Relaxed structures: GdYIn2Al4

In GdYIn2Al4, every Gd atom was replaced by Nd, Tb or Lu. Each began in the structure of GdYIn2Al4, and the atoms and the lattice relaxed within its symmetry.

GdYIn2Al4 (P4/mmm), spin-polarized, relaxed in PBEsol (our DFT code):
{"group": "P4/mmm", "cell": {"a": 4.378, "c": 8.574}, "sites": [["Al", "4i", 0, 0.5, 0.25], ["Gd", "1a", 0, 0, 0], ["In", "1c", 0.5, 0.5, 0], ["In", "1d", 0.5, 0.5, 0.5], ["Y", "1b", 0, 0, 0.5]]}

GdYIn2Al4 (P4/mmm), spin-polarized, relaxed in r2SCAN (our DFT code):
{"group": "P4/mmm", "cell": {"a": 4.409, "c": 8.644}, "sites": [["Al", "4i", 0, 0.5, 0.2504], ["Gd", "1a", 0, 0, 0], ["In", "1c", 0.5, 0.5, 0], ["In", "1d", 0.5, 0.5, 0.5], ["Y", "1b", 0, 0, 0.5]]}

GdYIn2Al4 (P4/mmm), spin-polarized, relaxed in HSE06 (our DFT code):
{"group": "P4/mmm", "cell": {"a": 4.415, "c": 8.642}, "sites": [["Al", "4i", 0, 0.5, 0.2509], ["Gd", "1a", 0, 0, 0], ["In", "1c", 0.5, 0.5, 0], ["In", "1d", 0.5, 0.5, 0.5], ["Y", "1b", 0, 0, 0.5]]}

GdYIn2Al4 (P4/mmm), spin-polarized, relaxed in HSE12s (our DFT code):
{"group": "P4/mmm", "cell": {"a": 4.421, "c": 8.65}, "sites": [["Al", "4i", 0, 0.5, 0.2512], ["Gd", "1a", 0, 0, 0], ["In", "1c", 0.5, 0.5, 0], ["In", "1d", 0.5, 0.5, 0.5], ["Y", "1b", 0, 0, 0.5]]}

NdYIn2Al4 (P4/mmm), spin-polarized, relaxed in r2SCAN (our DFT code):
{"group": "P4/mmm", "cell": {"a": 4.44, "c": 8.685}, "sites": [["Al", "4i", 0, 0.5, 0.2518], ["In", "1c", 0.5, 0.5, 0], ["In", "1d", 0.5, 0.5, 0.5], ["Nd", "1a", 0, 0, 0], ["Y", "1b", 0, 0, 0.5]]}

TbYIn2Al4 (P4/mmm), spin-polarized, relaxed in r2SCAN (our DFT code):
{"group": "P4/mmm", "cell": {"a": 4.398, "c": 8.608}, "sites": [["Al", "4i", 0, 0.5, 0.2486], ["In", "1c", 0.5, 0.5, 0], ["In", "1d", 0.5, 0.5, 0.5], ["Tb", "1a", 0, 0, 0], ["Y", "1b", 0, 0, 0.5]]}

YLuIn2Al4 (P4/mmm), relaxed in r2SCAN (our DFT code):
{"group": "P4/mmm", "cell": {"a": 4.364, "c": 8.555}, "sites": [["Al", "4i", 0, 0.5, 0.2459], ["In", "1c", 0.5, 0.5, 0], ["In", "1d", 0.5, 0.5, 0.5], ["Lu", "1a", 0, 0, 0], ["Y", "1b", 0, 0, 0.5]]}

YLuIn2Al4 (P4/mmm), relaxed in OFR2 (VASP):
{"group": "P4/mmm", "cell": {"a": 4.337, "c": 8.506}, "sites": [["Al", "4i", 0, 0.5, 0.2464], ["In", "1c", 0.5, 0.5, 0], ["In", "1d", 0.5, 0.5, 0.5], ["Lu", "1a", 0, 0, 0], ["Y", "1b", 0, 0, 0.5]]}

YLuIn2Al4 (P4/mmm), relaxed in HSE06 (our DFT code):
{"group": "P4/mmm", "cell": {"a": 4.379, "c": 8.549}, "sites": [["Al", "4i", 0, 0.5, 0.2468], ["In", "1c", 0.5, 0.5, 0], ["In", "1d", 0.5, 0.5, 0.5], ["Lu", "1a", 0, 0, 0], ["Y", "1b", 0, 0, 0.5]]}

YLuIn2Al4 (P4/mmm), relaxed in HSE12s (our DFT code):
{"group": "P4/mmm", "cell": {"a": 4.385, "c": 8.559}, "sites": [["Al", "4i", 0, 0.5, 0.247], ["In", "1c", 0.5, 0.5, 0], ["In", "1d", 0.5, 0.5, 0.5], ["Lu", "1a", 0, 0, 0], ["Y", "1b", 0, 0, 0.5]]}
